Orthorhombic VOs3B4 from first principles

The starting structure is that of ScOs3B4 (Cmcm), with Sc replaced by V.

Method
VASP relaxed the atoms and the lattice in PBE, with PBE PAW potentials (B, V_pv, Os), a 520 eV cutoff, Gaussian smearing of 0.1 eV and 9×9×3 k-points along the computed cell's own vectors. The spins are collinear and spin–orbit coupling is left out, so no moment has an orbital part. An atom's moment is the part within a sphere round it, so the atoms' moments needn't add up to the cell's. In a test, such moments on V to Ni lay typically 0.2 to 0.4 μB from measured ordered moments. In a test, a search of spin orders like the one below ended with antiparallel spins for three in four known antiferromagnets, and with parallel ones for seven in eight ferromagnets.

Computing times, on virtual CPUs of a shared Intel Xeon server
Method | k-points | Work | Runs | Total CPU time
PBE (VASP) | 9×9×3 | 1 cell of 16 atoms, relaxed | 4 | 49 min
A total includes any relaxation, mostly from another method's geometry, and further runs for band edges, spin states, other properties or references, whose cells and meshes can differ.

The PBE formation energy is against the pure elements, each relaxed by the same method, and has no fitted corrections. In a test on known compounds, such values lay typically 0.05 eV per atom from measured enthalpies, and over 0.18 in one case of ten. It doesn't show whether the crystal is stable against other compounds.

Structure
The crystal is orthorhombic, Cmcm (No. 63), with a = 2.868 Å, b = 11.707 Å, c = 9.910 Å. These and the sites are of the conventional cell, and the computed one has 16 atoms.

Element | Site | Position | Spin moment in PBE (μB)
B | 4c | 0, 0.6260, 1/4 | −0.01
B | 4c | 0, 0.3406, 1/4 | 0.00
B | 8f | 0, 0.1569, 0.6064 | −0.01
V | 4b | 0, 1/2, 0 | 1.27
Os | 8f | 0, 0.1929, 0.1071 | −0.01
Os | 4c | 0, 0.0180, 3/4 | −0.04

Results
Net spin moment of the 16-atom cell: PBE gives 2.68 μB
Formation energy: PBE gives −0.206 eV/atom
Volume: PBE gives 10.40 Å³ per atom

In PBE the state given has parallel spins, and no gap or one of under 0.1 eV. Its spins started with sizes of 2.5 μB on V. The crystal was first relaxed from a start with parallel spins, and one other pattern of signs was then tried at that geometry. The first state is the one given. The other had antiparallel spins that cancel, and lay 10 meV per atom of V above it. So small a difference leaves the true order open. The relaxation kept the symmetry of the atoms and their starting spins. Any distortions of under 0.02 Å were then averaged out.